Crystal record: KTlLi3I5 (Cm)

KTlLi3I5 was modelled from K2Li3I5 (C2/m) by replacing 50% of the K by Tl in an ordered pattern.

Method
We optimised the atoms and lattice with plane-wave HSE06 in our DFT code, keeping the symmetry. For comparison we relaxed it with r2SCAN (our DFT code) and the machine-learned potential MACE-MPA-0.

Computing times, on virtual CPUs of a shared AMD EPYC server
Method | k-points | One run
HSE06 (our DFT code) | 4×4×4 | 74 s on 4 CPUs
r2SCAN (our DFT code) | 6×6×6 | 2.7 min on 2 CPUs
LAK (VASP) | 6×6×6 | not given
TASK (GPAW) | 6×6×6 | not given
revPBE0 (VASP) | 3×3×3 | not given
MACE-MPA-0 | n/a | under 1 s on 1 CPU
One run is the wall time to compute the 10-atom cell from scratch, at fixed geometry with those k-points, plus any analysis of its bands, orbitals and charges, which differs between methods. Semilocal runs correct the energies, forces and stresses of HSE06 (our DFT code) for a coarse k-mesh, and a single run's time leaves them out.

Spin-orbit coupling is left out of the properties listed below, though the crystal holds I and Tl. The formation energy's elemental references include the I2 molecule. The HSE06 k-mesh is coarse, which can put its gap about 0.05 eV off.

Structure
The crystal is monoclinic (Cm). Its primitive cell in JSON:
{"lattice_angstrom": [[0.0, -4.5727, 0.0], [3.6287, 2.2864, 6.9133], [-7.478, 2.2864, 6.9671]], "species": ["Li", "Li", "Li", "Tl", "K", "I", "I", "I", "I", "I"], "fractional": [[0.003, 0.0054, 0.0006], [0.5628, 0.8205, 0.3052], [0.4356, 0.1776, 0.6937], [0.8212, 0.3918, 0.2506], [0.178, 0.6124, 0.7437], [0.5013, 0.5007, 0.5019], [0.8443, 0.9801, 0.7085], [0.1556, 0.0181, 0.2932], [0.605, 0.2761, 0.9339], [0.393, 0.7173, 0.0688]]}

Properties
Method | Band gap (eV) | Formation energy (eV/atom) | Volume per atom (Å³) | Bulk modulus (GPa)
HSE06 | 4.45 | −1.337 | 35.20 | n/a
r2SCAN | 4.09 | −1.434 | 34.78 | n/a
MACE-MPA-0 | n/a | −1.277 | 36.02 | 11

In HSE06 the gap is indirect. Local-orbital LDA in the program SIESTA has no result, as it relaxes the crystal to another structure.

Stability
At 0 K, HSE06 finds no imaginary vibration at the zone centre.